HfRuWN3 (I4mm)

HfRuWN3 was modelled from HfTiMoN3 (I4mm; itself made from TiN by substitution) by replacing Ti by Ru, then replacing Mo by W.

How was it computed?
VASP relaxed the cell in PBEsol, with PBE PAW potentials (N, Ru_pv, Hf_pv, W_sv), a 520 eV cutoff, Gaussian smearing of 0.1 eV. A copy was also relaxed with the machine-learned potential PET-OMat-S.

Computing times, on virtual CPUs of a shared server
Method | k-points | One run
PBEsol (VASP) | 11×11×11 | 2.1 min on 2 CPUs
r2SCAN+rVV10 (VASP) | 11×11×11 | 2.6 min on 6 CPUs
PET-OMat-S | n/a | under 1 s on 1 CPU
One run is the wall time to compute the 6-atom cell from scratch, at fixed geometry with those k-points, plus any analysis of its bands, orbitals and charges, which differs between methods.

A machine-learned potential finds that this structure, once disturbed, distorts and gains at least 93 meV per atom. The density of states is a broadened average over interpolated bands, and can be 20% or more from the value at the Fermi level itself.

Where are the atoms?
The crystal is tetragonal, I4mm (No. 107), with a = 3.131 Å, c = 13.134 Å. Its sites are N 2a (0, 0, 0.1710), 2a (0, 0, 0.8291), 2a (0, 0, 0.5017); Ru 2a (0, 0, 0.9827); W 2a (0, 0, 0.3558); Hf 2a (0, 0, 0.6596).

What does the calculation predict?
Formation energy (eV/atom): PBEsol gives −0.504, PET-OMat-S gives −0.386
Volume per atom (Å³): PBEsol gives 10.73, PET-OMat-S gives 10.93
Density of states at E_F (states/eV per atom): PBEsol gives 0.52

It has no band gap in PBEsol, and the states at the Fermi level are mainly Ru d and W d.

What is known of its stability?
At 0 K, PET-OMat-S finds it unstable, with imaginary vibration at the zone centre (down to 85i cm⁻¹).